Relaxed structures: Ni3Al

In Ni3Al, one Ni atom in 24 was replaced by Fe or Cu. All runs used one cell of 32 atoms, in which the atoms and the lattice relaxed.

Fe substituting for Ni in Ni3Al (Pm-3m), 1 in 24, spin-polarized, relaxed in r2SCAN:
{"group": "P4/mmm", "cell": {"a": 7.101, "c": 6.998}, "sites": [["Al", "4j", 0.2583, 0.2583, 0], ["Al", "4k", 0.2481, 0.2481, 0.5], ["Fe", "1a", 0, 0, 0], ["Ni", "1b", 0, 0, 0.5], ["Ni", "1c", 0.5, 0.5, 0], ["Ni", "1d", 0.5, 0.5, 0.5], ["Ni", "2e", 0, 0.5, 0.5], ["Ni", "2f", 0, 0.5, 0], ["Ni", "8s", 0, 0.25, 0.2452], ["Ni", "8t", 0.2496, 0.5, 0.253]]}

Fe substituting for Ni in Ni3Al (Pm-3m), 1 in 24, spin-polarized, relaxed in PBEsol:
{"group": "P4/mmm", "cell": {"a": 7.076, "c": 6.995}, "sites": [["Al", "4j", 0.257, 0.257, 0], ["Al", "4k", 0.2478, 0.2478, 0.5], ["Fe", "1a", 0, 0, 0], ["Ni", "1b", 0, 0, 0.5], ["Ni", "1c", 0.5, 0.5, 0], ["Ni", "1d", 0.5, 0.5, 0.5], ["Ni", "2e", 0, 0.5, 0.5], ["Ni", "2f", 0, 0.5, 0], ["Ni", "8s", 0, 0.2498, 0.2449], ["Ni", "8t", 0.2496, 0.5, 0.2527]]}

Fe substituting for Ni in Ni3Al (Pm-3m), 1 in 24, spin-polarized, relaxed in HSE06:
{"group": "P4/mmm", "cell": {"a": 7.171, "c": 6.955}, "sites": [["Al", "4j", 0.2582, 0.2582, 0], ["Al", "4k", 0.2473, 0.2473, 0.5], ["Fe", "1a", 0, 0, 0], ["Ni", "1b", 0, 0, 0.5], ["Ni", "1c", 0.5, 0.5, 0], ["Ni", "1d", 0.5, 0.5, 0.5], ["Ni", "2e", 0, 0.5, 0.5], ["Ni", "2f", 0, 0.5, 0], ["Ni", "8s", 0, 0.2515, 0.2456], ["Ni", "8t", 0.25, 0.5, 0.2531]]}

Cu substituting for Ni in Ni3Al (Pm-3m), 1 in 24, spin-polarized, relaxed in r2SCAN:
{"group": "P4/mmm", "cell": {"a": 7.081, "c": 7.016}, "sites": [["Al", "4j", 0.2532, 0.2532, 0], ["Al", "4k", 0.2498, 0.2498, 0.5], ["Cu", "1a", 0, 0, 0], ["Ni", "1b", 0, 0, 0.5], ["Ni", "1c", 0.5, 0.5, 0], ["Ni", "1d", 0.5, 0.5, 0.5], ["Ni", "2e", 0, 0.5, 0.5], ["Ni", "2f", 0, 0.5, 0], ["Ni", "8s", 0, 0.2507, 0.2503], ["Ni", "8t", 0.2503, 0.5, 0.2511]]}

Cu substituting for Ni in Ni3Al (Pm-3m), 1 in 24, spin-polarized, relaxed in PBEsol:
{"group": "P4/mmm", "cell": {"a": 7.063, "c": 7.01}, "sites": [["Al", "4j", 0.253, 0.253, 0], ["Al", "4k", 0.2498, 0.2498, 0.5], ["Cu", "1a", 0, 0, 0], ["Ni", "1b", 0, 0, 0.5], ["Ni", "1c", 0.5, 0.5, 0], ["Ni", "1d", 0.5, 0.5, 0.5], ["Ni", "2e", 0, 0.5, 0.5], ["Ni", "2f", 0, 0.5, 0], ["Ni", "8s", 0, 0.2506, 0.25], ["Ni", "8t", 0.2502, 0.5, 0.2509]]}

Cu substituting for Ni in Ni3Al (Pm-3m), 1 in 24, spin-polarized, relaxed in HSE06 (doubtful):
{"group": "P4/mmm", "cell": {"a": 7.129, "c": 7.043}, "sites": [["Al", "4j", 0.2537, 0.2537, 0], ["Al", "4k", 0.2496, 0.2496, 0.5], ["Cu", "1a", 0, 0, 0], ["Ni", "1b", 0, 0, 0.5], ["Ni", "1c", 0.5, 0.5, 0], ["Ni", "1d", 0.5, 0.5, 0.5], ["Ni", "2e", 0, 0.5, 0.5], ["Ni", "2f", 0, 0.5, 0], ["Ni", "8s", 0, 0.2506, 0.2498], ["Ni", "8t", 0.2502, 0.5, 0.2512]]}
